Relaxed structures: LuVO4

Biaxial strain was applied to LuVO4 in the (001) plane. Positive strain is tensile. The atoms and the rest of the lattice relaxed, so that the only stress is the imposed one.

LuVO4 (I41/amd), -3% biaxial strain in the (001) plane, relaxed in HSE06 (VASP):
{"group": "I4_1/amd", "origin": 2, "cell": {"a": 6.842, "c": 6.348}, "sites": [["Lu", "4b", 0, 0.25, 0.375], ["O", "16h", 0, 0.0623, 0.7021], ["V", "4a", 0, 0.25, 0.875]]}

LuVO4 (I41/amd), -3% biaxial strain in the (001) plane, relaxed in PBEsol (VASP):
{"group": "I4_1/amd", "origin": 2, "cell": {"a": 6.807, "c": 6.315}, "sites": [["Lu", "4b", 0, 0.25, 0.375], ["O", "16h", 0, 0.0605, 0.6996], ["V", "4a", 0, 0.25, 0.875]]}

LuVO4 (I41/amd), -3% biaxial strain in the (001) plane, relaxed in r2SCAN (VASP):
{"group": "I4_1/amd", "origin": 2, "cell": {"a": 6.822, "c": 6.357}, "sites": [["Lu", "4b", 0, 0.25, 0.375], ["O", "16h", 0, 0.0611, 0.7003], ["V", "4a", 0, 0.25, 0.875]]}

LuVO4 (I41/amd), -1.5% biaxial strain in the (001) plane, relaxed in HSE06 (VASP):
{"group": "I4_1/amd", "origin": 2, "cell": {"a": 6.947, "c": 6.282}, "sites": [["Lu", "4b", 0, 0.25, 0.375], ["O", "16h", 0, 0.0634, 0.7015], ["V", "4a", 0, 0.25, 0.875]]}

LuVO4 (I41/amd), -1.5% biaxial strain in the (001) plane, relaxed in PBEsol (VASP):
{"group": "I4_1/amd", "origin": 2, "cell": {"a": 6.912, "c": 6.247}, "sites": [["Lu", "4b", 0, 0.25, 0.375], ["O", "16h", 0, 0.0614, 0.6992], ["V", "4a", 0, 0.25, 0.875]]}

LuVO4 (I41/amd), -1.5% biaxial strain in the (001) plane, relaxed in r2SCAN (VASP):
{"group": "I4_1/amd", "origin": 2, "cell": {"a": 6.928, "c": 6.289}, "sites": [["Lu", "4b", 0, 0.25, 0.375], ["O", "16h", 0, 0.062, 0.6999], ["V", "4a", 0, 0.25, 0.875]]}

LuVO4 (I41/amd), +1.5% biaxial strain in the (001) plane, relaxed in HSE06 (VASP):
{"group": "I4_1/amd", "origin": 2, "cell": {"a": 7.159, "c": 6.175}, "sites": [["Lu", "4b", 0, 0.25, 0.375], ["O", "16h", 0, 0.0664, 0.7001], ["V", "4a", 0, 0.25, 0.875]]}

LuVO4 (I41/amd), +1.5% biaxial strain in the (001) plane, relaxed in PBEsol (VASP):
{"group": "I4_1/amd", "origin": 2, "cell": {"a": 7.123, "c": 6.137}, "sites": [["Lu", "4b", 0, 0.25, 0.375], ["O", "16h", 0, 0.064, 0.698], ["V", "4a", 0, 0.25, 0.875]]}

LuVO4 (I41/amd), +1.5% biaxial strain in the (001) plane, relaxed in r2SCAN (VASP):
{"group": "I4_1/amd", "origin": 2, "cell": {"a": 7.139, "c": 6.18}, "sites": [["Lu", "4b", 0, 0.25, 0.375], ["O", "16h", 0, 0.0645, 0.6988], ["V", "4a", 0, 0.25, 0.875]]}

LuVO4 (I41/amd), +3% biaxial strain in the (001) plane, relaxed in HSE06 (VASP):
{"group": "I4_1/amd", "origin": 2, "cell": {"a": 7.265, "c": 6.132}, "sites": [["Lu", "4b", 0, 0.25, 0.375], ["O", "16h", 0, 0.0683, 0.6992], ["V", "4a", 0, 0.25, 0.875]]}

LuVO4 (I41/amd), +3% biaxial strain in the (001) plane, relaxed in PBEsol (VASP):
{"group": "I4_1/amd", "origin": 2, "cell": {"a": 7.228, "c": 6.094}, "sites": [["Lu", "4b", 0, 0.25, 0.375], ["O", "16h", 0, 0.0657, 0.6973], ["V", "4a", 0, 0.25, 0.875]]}

LuVO4 (I41/amd), +3% biaxial strain in the (001) plane, relaxed in r2SCAN (VASP):
{"group": "I4_1/amd", "origin": 2, "cell": {"a": 7.244, "c": 6.137}, "sites": [["Lu", "4b", 0, 0.25, 0.375], ["O", "16h", 0, 0.0663, 0.698], ["V", "4a", 0, 0.25, 0.875]]}

LuVO4 (I41/amd), +3% biaxial strain in the (001) plane, other dimensions held, relaxed in HSE06 (VASP):
{"group": "I4_1/amd", "origin": 2, "cell": {"a": 7.265, "c": 6.224}, "sites": [["Lu", "4b", 0, 0.25, 0.375], ["O", "16h", 0, 0.0687, 0.7001], ["V", "4a", 0, 0.25, 0.875]]}

LuVO4 (I41/amd), +3% biaxial strain in the (001) plane, other dimensions held, relaxed in PBEsol (VASP):
{"group": "I4_1/amd", "origin": 2, "cell": {"a": 7.228, "c": 6.187}, "sites": [["Lu", "4b", 0, 0.25, 0.375], ["O", "16h", 0, 0.0662, 0.6981], ["V", "4a", 0, 0.25, 0.875]]}

LuVO4 (I41/amd), +3% biaxial strain in the (001) plane, other dimensions held, relaxed in r2SCAN (VASP):
{"group": "I4_1/amd", "origin": 2, "cell": {"a": 7.244, "c": 6.23}, "sites": [["Lu", "4b", 0, 0.25, 0.375], ["O", "16h", 0, 0.0667, 0.6988], ["V", "4a", 0, 0.25, 0.875]]}
